Relaxed structures: Pt3Ag2

In Pt3Ag2, one Ag atom in 12 (site 3 of 4) was replaced by Li, Mg or Pb. All runs used one cell of 30 atoms, in which the atoms and the lattice relaxed.

Pt3Ag2 (P1), relaxed in r2SCAN+rVV10:
30
Lattice="5.6689 4.8086 0.0194 2.4917 -2.0553 -6.6948 -6.4438 2.7655 -6.7056" pbc="T T T"
Ag -0.727 1.824 -11.35
Ag -3.144 0.654 -10.686
Pt 0.057 4.141 -10.001
Pt 4.926 4.137 -9.991
Pt -2.364 3.003 -9.34
Pt 2.504 2.999 -9.33
Ag -4.782 1.681 -8.684
Ag 0.087 1.677 -8.673
Pt -2.342 0.449 -7.977
Pt 2.526 0.445 -7.967
Pt -1.541 5.262 -7.968
Ag 0.053 -0.798 -7.316
Ag -4.015 4.019 -7.316
Ag 0.853 4.015 -7.306
Pt 2.49 -2.055 -6.695
Pt -1.578 2.762 -6.695
Pt 3.291 2.758 -6.685
Pt -4.002 1.535 -5.986
Pt 0.866 1.531 -5.976
Pt 5.734 1.527 -5.966
Pt -1.598 0.399 -5.319
Pt 3.27 0.395 -5.309
Pt -0.798 5.211 -5.31
Ag 0.849 -0.937 -4.655
Ag 1.649 3.875 -4.645
Ag -0.768 2.705 -3.981
Ag 4.1 2.701 -3.971
Pt 1.633 1.379 -3.306
Pt -0.788 0.241 -2.644
Ag 2.463 3.728 -1.969

Li substituting for Ag (site 3 of 4) in Pt3Ag2 (P1), 1 in 12, relaxed in r2SCAN:
30
Lattice="5.7024 4.8164 0.0297 2.4846 -2.047 -6.711 -6.4744 2.747 -6.7378" pbc="T T T"
Ag -0.75 1.827 -11.381
Ag -3.195 0.664 -10.706
Pt 0.073 4.173 -10.018
Pt 4.924 4.153 -10.006
Pt -2.393 2.985 -9.359
Pt 2.5 3.013 -9.351
Ag 0.079 1.684 -8.697
Li 0.858 6.481 -8.656
Pt 2.531 0.436 -7.988
Pt -2.395 0.479 -8.02
Pt -1.513 5.27 -8.019
Ag -4.027 3.985 -7.355
Ag 0.035 -0.798 -7.338
Ag 0.859 4.037 -7.334
Pt -6.442 2.726 -6.776
Pt -1.586 2.764 -6.719
Pt 3.295 2.764 -6.706
Pt -4.031 1.531 -6.041
Pt 0.863 1.525 -5.986
Pt 5.76 1.535 -5.984
Pt -1.629 0.399 -5.341
Pt 3.268 0.397 -5.318
Pt -0.8 5.212 -5.334
Ag 0.843 -0.944 -4.652
Ag 1.652 3.874 -4.655
Ag -0.765 2.693 -3.988
Ag 4.116 2.696 -3.982
Pt 1.643 1.316 -3.285
Pt -0.785 0.223 -2.651
Ag 2.476 3.718 -1.977

Li substituting for Ag (site 3 of 4) in Pt3Ag2 (P1), 1 in 12, relaxed in PBEsol:
30
Lattice="5.6523 4.7743 0.0297 2.4676 -2.0352 -6.6546 -6.4236 2.7298 -6.6783" pbc="T T T"
Ag -0.744 1.811 -11.285
Ag -3.171 0.648 -10.611
Pt 0.067 4.136 -9.937
Pt 4.886 4.117 -9.922
Pt -2.373 2.953 -9.28
Pt 2.48 2.973 -9.269
Li -4.8 1.656 -8.618
Ag 0.075 1.672 -8.62
Pt -2.373 0.475 -7.951
Pt 2.509 0.434 -7.924
Pt -1.51 5.232 -7.949
Ag 0.041 -0.79 -7.277
Ag -3.997 3.957 -7.298
Ag 0.851 4.011 -7.277
Pt -6.394 2.72 -6.702
Pt -1.574 2.749 -6.655
Pt 3.269 2.747 -6.64
Pt -3.998 1.525 -5.985
Pt 0.856 1.517 -5.936
Pt 5.712 1.522 -5.933
Pt -1.61 0.383 -5.296
Pt 3.245 0.375 -5.276
Pt -0.794 5.158 -5.289
Ag 0.838 -0.934 -4.608
Ag 1.635 3.844 -4.614
Ag -0.766 2.664 -3.953
Ag 4.078 2.664 -3.945
Pt 1.63 1.319 -3.264
Pt -0.776 0.212 -2.624
Ag 2.452 3.693 -1.957

Li substituting for Ag (site 3 of 4) in Pt3Ag2 (P1), 1 in 12, relaxed in r2SCAN+rVV10:
30
Lattice="5.6726 4.7913 0.0301 2.4724 -2.0379 -6.6782 -6.4436 2.7355 -6.7055" pbc="T T T"
Ag -0.747 1.819 -11.325
Ag -3.183 0.659 -10.654
Pt 4.897 4.134 -9.956
Pt 0.071 4.156 -9.968
Pt -2.384 2.968 -9.314
Pt 2.487 2.992 -9.306
Ag 0.077 1.678 -8.654
Li -4.82 1.659 -8.646
Pt 2.516 0.436 -7.953
Pt -2.386 0.479 -7.983
Pt -1.509 5.246 -7.981
Ag 0.036 -0.792 -7.303
Ag -4.008 3.969 -7.321
Ag 0.853 4.019 -7.298
Pt -6.411 2.718 -6.74
Pt -1.579 2.754 -6.683
Pt 3.278 2.753 -6.67
Pt -4.013 1.527 -6.013
Pt 0.857 1.519 -5.957
Pt 5.73 1.528 -5.956
Pt -1.618 0.391 -5.315
Pt 3.254 0.387 -5.294
Pt -0.796 5.181 -5.306
Ag 0.839 -0.94 -4.629
Ag 1.643 3.854 -4.631
Ag -0.766 2.678 -3.968
Ag 4.092 2.679 -3.963
Pt 1.634 1.312 -3.27
Pt -0.781 0.218 -2.638
Ag 2.464 3.701 -1.968

Mg substituting for Ag (site 3 of 4) in Pt3Ag2 (P1), 1 in 12, relaxed in r2SCAN:
30
Lattice="5.7061 4.8233 0.0219 2.4951 -2.0495 -6.7334 -6.4759 2.7587 -6.7532" pbc="T T T"
Ag -0.732 1.846 -11.412
Ag -3.162 0.659 -10.77
Pt 4.942 4.165 -10.052
Pt 0.1 4.208 -10.043
Pt -2.392 2.981 -9.381
Pt 2.514 3.008 -9.384
Mg -4.834 1.686 -8.712
Ag 0.081 1.69 -8.733
Pt -2.388 0.465 -8.053
Pt 2.536 0.447 -8.016
Pt -1.517 5.275 -8.028
Ag 0.042 -0.795 -7.371
Ag -4.021 4.032 -7.355
Ag 0.863 4.009 -7.34
Pt -6.456 2.757 -6.778
Pt -1.587 2.763 -6.736
Pt 3.31 2.77 -6.722
Pt -4.028 1.535 -6.068
Pt 0.866 1.527 -6.009
Pt 5.77 1.546 -6
Pt -1.631 0.395 -5.36
Pt 3.273 0.403 -5.337
Pt -0.804 5.22 -5.349
Ag 0.841 -0.932 -4.69
Ag 1.658 3.885 -4.67
Ag -0.764 2.695 -4.005
Ag 4.125 2.693 -3.988
Pt 1.646 1.338 -3.298
Pt -0.794 0.222 -2.665
Ag 2.478 3.734 -1.985

Mg substituting for Ag (site 3 of 4) in Pt3Ag2 (P1), 1 in 12, relaxed in PBEsol:
30
Lattice="5.6588 4.7815 0.0223 2.478 -2.0367 -6.6778 -6.4285 2.7415 -6.6964" pbc="T T T"
Ag -0.73 1.828 -11.321
Ag -3.142 0.645 -10.674
Pt -0.755 -0.652 -9.99
Pt 0.09 4.162 -9.968
Pt -2.369 2.956 -9.307
Pt 2.494 2.971 -9.304
Ag 0.078 1.677 -8.658
Mg -4.794 1.676 -8.646
Pt 2.514 0.445 -7.953
Pt -2.364 0.461 -7.983
Pt -1.519 5.237 -7.961
Ag 0.046 -0.787 -7.309
Ag -3.995 4 -7.302
Ag 0.854 3.985 -7.286
Pt -1.575 2.749 -6.675
Pt 3.283 2.751 -6.658
Pt -3.997 1.529 -6.008
Pt 0.859 1.52 -5.961
Pt 5.722 1.532 -5.951
Pt -1.612 0.381 -5.315
Pt 3.252 0.383 -5.295
Pt -0.797 5.166 -5.307
Ag 0.836 -0.924 -4.646
Ag 1.642 3.857 -4.632
Ag -0.765 2.669 -3.972
Ag 4.088 2.665 -3.954
Pt 1.633 1.344 -3.28
Pt -0.788 0.216 -2.639
Ag 2.454 3.708 -1.965
Pt 0.016 0.007 -0.01

Mg substituting for Ag (site 3 of 4) in Pt3Ag2 (P1), 1 in 12, relaxed in r2SCAN+rVV10:
30
Lattice="5.6783 4.7985 0.0217 2.4831 -2.0391 -6.7005 -6.446 2.7466 -6.7213" pbc="T T T"
Ag -0.731 1.838 -11.357
Ag -3.15 0.655 -10.717
Pt -0.761 -0.651 -10.025
Pt 0.098 4.189 -9.994
Pt -2.38 2.965 -9.336
Pt 2.502 2.988 -9.339
Mg -4.81 1.681 -8.673
Ag 0.08 1.685 -8.691
Pt 2.522 0.447 -7.98
Pt -2.377 0.465 -8.016
Pt -1.514 5.251 -7.99
Ag 0.042 -0.788 -7.335
Ag -4.003 4.014 -7.322
Ag 0.859 3.992 -7.306
Pt -6.427 2.748 -6.741
Pt -1.578 2.753 -6.7
Pt 3.294 2.759 -6.687
Pt -4.01 1.53 -6.038
Pt 0.861 1.521 -5.982
Pt 5.74 1.54 -5.972
Pt -1.621 0.388 -5.335
Pt 3.259 0.394 -5.312
Pt -0.799 5.188 -5.323
Ag 0.837 -0.928 -4.666
Ag 1.649 3.866 -4.647
Ag -0.764 2.68 -3.986
Ag 4.102 2.677 -3.969
Pt 1.637 1.338 -3.283
Pt -0.79 0.217 -2.652
Ag 2.466 3.717 -1.976

Pb substituting for Ag (site 3 of 4) in Pt3Ag2 (P1), 1 in 12, relaxed in r2SCAN:
30
Lattice="5.7239 4.844 0.0084 2.5215 -2.0613 -6.7637 -6.5002 2.7943 -6.7732" pbc="T T T"
Ag -0.704 1.883 -11.457
Ag -3.114 0.656 -10.85
Pt 0.102 4.237 -10.084
Pt 4.994 4.179 -10.14
Pt -2.372 3.018 -9.426
Pt 2.544 3.013 -9.434
Ag 0.091 1.695 -8.782
Pb -4.838 1.723 -8.743
Pt -2.34 0.42 -8.082
Pt 2.549 0.471 -8.053
Pt -1.568 5.296 -8.017
Ag 0.058 -0.797 -7.42
Ag 0.865 3.979 -7.349
Ag -4.037 4.125 -7.347
Pt -1.593 2.771 -6.762
Pt 2.497 -2.027 -6.749
Pt 3.337 2.781 -6.746
Pt -4.025 1.546 -6.075
Pt 0.877 1.534 -6.047
Pt 5.795 1.564 -6.016
Pt -1.623 0.395 -5.391
Pt 3.294 0.416 -5.364
Pt -0.81 5.251 -5.364
Ag 0.835 -0.916 -4.755
Ag 1.672 3.908 -4.696
Ag -0.764 2.722 -4.037
Ag 4.144 2.71 -3.998
Pt 1.649 1.408 -3.335
Pt -0.827 0.249 -2.696
Ag 2.479 3.768 -1.994

Pb substituting for Ag (site 3 of 4) in Pt3Ag2 (P1), 1 in 12, relaxed in PBEsol:
30
Lattice="5.6773 4.8026 0.0088 2.5007 -2.0441 -6.7122 -6.4484 2.7711 -6.7224" pbc="T T T"
Ag -0.704 1.862 -11.374
Ag -3.097 0.642 -10.759
Pt -0.725 -0.655 -10.067
Pt 0.099 4.19 -10.019
Pt -2.347 2.989 -9.356
Pt 2.523 2.978 -9.36
Pb -4.797 1.71 -8.683
Ag 0.089 1.683 -8.713
Pt -2.322 0.424 -8.02
Pt 2.526 0.469 -7.994
Pt -1.56 5.258 -7.965
Ag 0.059 -0.786 -7.361
Ag 0.861 3.956 -7.302
Ag -4.005 4.087 -7.3
Pt 2.478 -2.005 -6.687
Pt -1.578 2.757 -6.705
Pt 3.31 2.764 -6.688
Pt -3.993 1.537 -6.024
Pt 0.869 1.528 -6.002
Pt 5.746 1.552 -5.974
Pt -1.607 0.382 -5.35
Pt 3.27 0.4 -5.323
Pt -0.802 5.193 -5.33
Ag 0.829 -0.907 -4.711
Ag 1.656 3.879 -4.662
Ag -0.764 2.692 -4.005
Ag 4.108 2.683 -3.969
Pt 1.637 1.407 -3.316
Pt -0.819 0.24 -2.669
Ag 2.456 3.74 -1.977

Pb substituting for Ag (site 3 of 4) in Pt3Ag2 (P1), 1 in 12, relaxed in r2SCAN+rVV10:
30
Lattice="5.6953 4.8178 0.0077 2.5098 -2.0504 -6.733 -6.4667 2.779 -6.7411" pbc="T T T"
Ag -0.701 1.871 -11.405
Ag -3.1 0.65 -10.797
Pt -0.723 -0.659 -10.101
Pt 0.103 4.214 -10.039
Pt -2.357 2.997 -9.381
Pt 2.533 2.991 -9.391
Pb -4.811 1.716 -8.704
Ag 0.093 1.688 -8.743
Pt -2.328 0.422 -8.047
Pt 2.536 0.47 -8.018
Pt -1.56 5.271 -7.984
Ag 0.059 -0.791 -7.386
Ag 0.864 3.962 -7.318
Ag -4.014 4.102 -7.315
Pt 2.487 -2.013 -6.714
Pt -1.582 2.759 -6.726
Pt 3.322 2.768 -6.713
Pt -4.006 1.539 -6.047
Pt 0.872 1.527 -6.022
Pt 5.766 1.557 -5.992
Pt -1.614 0.386 -5.366
Pt 3.28 0.408 -5.34
Pt -0.805 5.216 -5.341
Ag 0.832 -0.911 -4.73
Ag 1.663 3.886 -4.675
Ag -0.762 2.702 -4.018
Ag 4.122 2.693 -3.981
Pt 1.642 1.406 -3.319
Pt -0.821 0.239 -2.68
Ag 2.467 3.749 -1.986
